Relaxed structures: Sn4SeTe3

In Sn4SeTe3, one Se atom in 4 was replaced by P, As or Br. All runs used one cell of 32 atoms, in which the atoms and the lattice relaxed.

Sn4SeTe3 (Cmmm), relaxed in r2SCAN (our DFT code):
{"group": "Cmmm", "cell": {"a": 8.863, "b": 12.582, "c": 4.445}, "sites": [["Se", "2d", 0, 0, 0.5], ["Sn", "4g", 0.239, 0, 0], ["Sn", "4j", 0, 0.2443, 0.5], ["Te", "2c", 0, 0.5, 0.5], ["Te", "4e", 0.25, 0.25, 0]]}

Sn4SeTe3 (Cmmm), relaxed in PBEsol (our DFT code):
{"group": "Cmmm", "cell": {"a": 8.743, "b": 12.426, "c": 4.391}, "sites": [["Se", "2d", 0, 0, 0.5], ["Sn", "4g", 0.2385, 0, 0], ["Sn", "4j", 0, 0.244, 0.5], ["Te", "2c", 0, 0.5, 0.5], ["Te", "4e", 0.25, 0.25, 0]]}

Sn4SeTe3 (Cmmm), relaxed in BEEF-vdW (VASP):
{"group": "Cmmm", "cell": {"a": 9.03, "b": 12.812, "c": 4.524}, "sites": [["Se", "2d", 0, 0, 0.5], ["Sn", "4g", 0.2392, 0, 0], ["Sn", "4j", 0, 0.2446, 0.5], ["Te", "2c", 0, 0.5, 0.5], ["Te", "4e", 0.25, 0.25, 0]]}

Sn4SeTe3 (Cmmm), relaxed in HSE06 (our DFT code):
{"group": "Cmmm", "cell": {"a": 8.865, "b": 12.544, "c": 4.435}, "sites": [["Se", "2d", 0, 0, 0.5], ["Sn", "4g", 0.2392, 0, 0], ["Sn", "4j", 0, 0.2442, 0.5], ["Te", "2c", 0, 0.5, 0.5], ["Te", "4e", 0.25, 0.25, 0]]}

P substituting for Se in Sn4SeTe3 (Cmmm), 1 in 4, relaxed in r2SCAN (our DFT code):
{"group": "Fmmm", "cell": {"a": 8.794, "b": 17.752, "c": 25.042}, "sites": [["P", "4a", 0, 0, 0], ["Se", "4b", 0, 0, 0.5], ["Se", "8c", 0, 0.25, 0.25], ["Sn", "8i", 0, 0, 0.1132], ["Sn", "8i", 0, 0, 0.3779], ["Sn", "16k", 0.25, 0.1296, 0.25], ["Sn", "16m", 0, 0.2496, 0.3741], ["Sn", "16o", 0.2362, 0.1146, 0], ["Te", "8h", 0, 0.2487, 0], ["Te", "8i", 0, 0, 0.2508], ["Te", "32p", 0.2495, 0.1249, 0.125]]}

P substituting for Se in Sn4SeTe3 (Cmmm), 1 in 4, relaxed in PBEsol (our DFT code):
{"group": "Fmmm", "cell": {"a": 8.716, "b": 17.481, "c": 24.712}, "sites": [["P", "4a", 0, 0, 0], ["Se", "4b", 0, 0, 0.5], ["Se", "8c", 0, 0.25, 0.25], ["Sn", "8i", 0, 0, 0.1143], ["Sn", "8i", 0, 0, 0.3778], ["Sn", "16k", 0.25, 0.1301, 0.25], ["Sn", "16m", 0, 0.2496, 0.3736], ["Sn", "16o", 0.2364, 0.1145, 0], ["Te", "8h", 0, 0.2499, 0.5], ["Te", "8i", 0, 0, 0.2498], ["Te", "32p", 0.2496, 0.1249, 0.1251]]}

P substituting for Se in Sn4SeTe3 (Cmmm), 1 in 4, relaxed in BEEF-vdW (VASP):
{"group": "Fmmm", "cell": {"a": 8.957, "b": 18.07, "c": 25.494}, "sites": [["P", "4a", 0, 0, 0], ["Se", "4b", 0, 0, 0.5], ["Se", "8c", 0, 0.25, 0.25], ["Sn", "8i", 0, 0, 0.1124], ["Sn", "8i", 0, 0, 0.3776], ["Sn", "16k", 0.25, 0.1294, 0.25], ["Sn", "16m", 0, 0.2495, 0.3742], ["Sn", "16o", 0.2355, 0.1144, 0], ["Te", "8h", 0, 0.2484, 0], ["Te", "8i", 0, 0, 0.251], ["Te", "32p", 0.2493, 0.1249, 0.125]]}

P substituting for Se in Sn4SeTe3 (Cmmm), 1 in 4, relaxed in HSE06 (our DFT code):
{"group": "Fmmm", "cell": {"a": 8.803, "b": 17.654, "c": 24.974}, "sites": [["P", "4a", 0, 0, 0], ["Se", "4b", 0, 0, 0.5], ["Se", "8c", 0, 0.25, 0.25], ["Sn", "8i", 0, 0, 0.1134], ["Sn", "8i", 0, 0, 0.3775], ["Sn", "16k", 0.25, 0.1296, 0.25], ["Sn", "16m", 0, 0.2497, 0.3738], ["Sn", "16o", 0.2361, 0.1146, 0], ["Te", "8h", 0, 0.2489, 0], ["Te", "8i", 0, 0, 0.2506], ["Te", "32p", 0.2493, 0.1249, 0.1248]]}

As substituting for Se in Sn4SeTe3 (Cmmm), 1 in 4, relaxed in r2SCAN (our DFT code):
{"group": "Fmmm", "cell": {"a": 8.805, "b": 17.779, "c": 25.083}, "sites": [["As", "4a", 0, 0, 0], ["Se", "4b", 0, 0, 0.5], ["Se", "8c", 0, 0.25, 0.25], ["Sn", "8i", 0, 0, 0.1163], ["Sn", "8i", 0, 0, 0.3779], ["Sn", "16k", 0.25, 0.1299, 0.25], ["Sn", "16m", 0, 0.2497, 0.3738], ["Sn", "16o", 0.2408, 0.1164, 0], ["Te", "8h", 0, 0.2484, 0], ["Te", "8i", 0, 0, 0.2511], ["Te", "32p", 0.2499, 0.1249, 0.375]]}

As substituting for Se in Sn4SeTe3 (Cmmm), 1 in 4, relaxed in PBEsol (our DFT code):
{"group": "Fmmm", "cell": {"a": 8.729, "b": 17.517, "c": 24.751}, "sites": [["As", "4a", 0, 0, 0], ["Se", "4b", 0, 0, 0.5], ["Se", "8c", 0, 0.25, 0.25], ["Sn", "8i", 0, 0, 0.1174], ["Sn", "8i", 0, 0, 0.378], ["Sn", "16k", 0.25, 0.1302, 0.25], ["Sn", "16m", 0, 0.2498, 0.3733], ["Sn", "16o", 0.2414, 0.1165, 0], ["Te", "8h", 0, 0.2495, 0], ["Te", "8i", 0, 0, 0.2504], ["Te", "32p", 0.2499, 0.125, 0.3749]]}

As substituting for Se in Sn4SeTe3 (Cmmm), 1 in 4, relaxed in BEEF-vdW (VASP):
{"group": "Fmmm", "cell": {"a": 8.974, "b": 18.102, "c": 25.534}, "sites": [["As", "4a", 0, 0, 0], ["Se", "4b", 0, 0, 0.5], ["Se", "8c", 0, 0.25, 0.25], ["Sn", "8i", 0, 0, 0.1162], ["Sn", "8i", 0, 0, 0.3777], ["Sn", "16k", 0.25, 0.1296, 0.25], ["Sn", "16m", 0, 0.2496, 0.3738], ["Sn", "16o", 0.2404, 0.1165, 0], ["Te", "8h", 0, 0.2482, 0], ["Te", "8i", 0, 0, 0.2511], ["Te", "32p", 0.2499, 0.125, 0.1251]]}

As substituting for Se in Sn4SeTe3 (Cmmm), 1 in 4, relaxed in HSE06 (our DFT code):
{"group": "Fmmm", "cell": {"a": 8.811, "b": 17.696, "c": 25.016}, "sites": [["As", "4a", 0, 0, 0], ["Se", "4b", 0, 0, 0.5], ["Se", "8c", 0, 0.25, 0.25], ["Sn", "8i", 0, 0, 0.1164], ["Sn", "8i", 0, 0, 0.3776], ["Sn", "16k", 0.25, 0.1298, 0.25], ["Sn", "16m", 0, 0.2499, 0.3735], ["Sn", "16o", 0.2407, 0.1165, 0], ["Te", "8h", 0, 0.2486, 0], ["Te", "8i", 0, 0, 0.2509], ["Te", "32p", 0.2499, 0.125, 0.1249]]}

Br substituting for Se in Sn4SeTe3 (Cmmm), 1 in 4, relaxed in r2SCAN (our DFT code):
{"group": "Fmmm", "cell": {"a": 8.989, "b": 17.722, "c": 25.277}, "sites": [["Br", "4a", 0, 0, 0], ["Se", "4b", 0, 0, 0.5], ["Se", "8c", 0, 0.25, 0.25], ["Sn", "8i", 0, 0, 0.13], ["Sn", "8i", 0, 0, 0.3786], ["Sn", "16k", 0.25, 0.1315, 0.25], ["Sn", "16m", 0, 0.2499, 0.1298], ["Sn", "16o", 0.2324, 0.1244, 0.5], ["Te", "8h", 0, 0.2495, 0], ["Te", "8i", 0, 0, 0.2506], ["Te", "32p", 0.2493, 0.1251, 0.3749]]}

Br substituting for Se in Sn4SeTe3 (Cmmm), 1 in 4, relaxed in PBEsol (our DFT code):
{"group": "Fmmm", "cell": {"a": 8.883, "b": 17.463, "c": 24.961}, "sites": [["Br", "4a", 0, 0, 0], ["Se", "4b", 0, 0, 0.5], ["Se", "8c", 0, 0.25, 0.25], ["Sn", "8i", 0, 0, 0.1292], ["Sn", "8i", 0, 0, 0.3789], ["Sn", "16k", 0.25, 0.1316, 0.25], ["Sn", "16m", 0, 0.2498, 0.1296], ["Sn", "16o", 0.2344, 0.1237, 0.5], ["Te", "8h", 0, 0.2483, 0], ["Te", "8i", 0, 0, 0.2511], ["Te", "32p", 0.2496, 0.1251, 0.375]]}

Br substituting for Se in Sn4SeTe3 (Cmmm), 1 in 4, relaxed in BEEF-vdW (VASP):
{"group": "Fmmm", "cell": {"a": 9.153, "b": 18.058, "c": 25.741}, "sites": [["Br", "4a", 0, 0, 0], ["Se", "4b", 0, 0, 0.5], ["Se", "8c", 0, 0.25, 0.25], ["Sn", "8i", 0, 0, 0.1302], ["Sn", "8i", 0, 0, 0.3783], ["Sn", "16k", 0.25, 0.1313, 0.25], ["Sn", "16m", 0, 0.25, 0.3701], ["Sn", "16o", 0.231, 0.1247, 0.5], ["Te", "8h", 0, 0.2495, 0], ["Te", "8i", 0, 0, 0.2505], ["Te", "32p", 0.2494, 0.1251, 0.375]]}

Br substituting for Se in Sn4SeTe3 (Cmmm), 1 in 4, relaxed in HSE06 (our DFT code):
{"group": "Fmmm", "cell": {"a": 8.917, "b": 17.804, "c": 25.239}, "sites": [["Br", "4a", 0, 0, 0], ["Se", "4b", 0, 0, 0.5], ["Se", "8c", 0, 0.25, 0.25], ["Sn", "8i", 0, 0, 0.1303], ["Sn", "8i", 0, 0, 0.3782], ["Sn", "16k", 0.25, 0.1313, 0.25], ["Sn", "16m", 0, 0.25, 0.3701], ["Sn", "16o", 0.2321, 0.1245, 0.5], ["Te", "8h", 0, 0.2497, 0], ["Te", "8i", 0, 0, 0.2507], ["Te", "32p", 0.2493, 0.1251, 0.375]]}
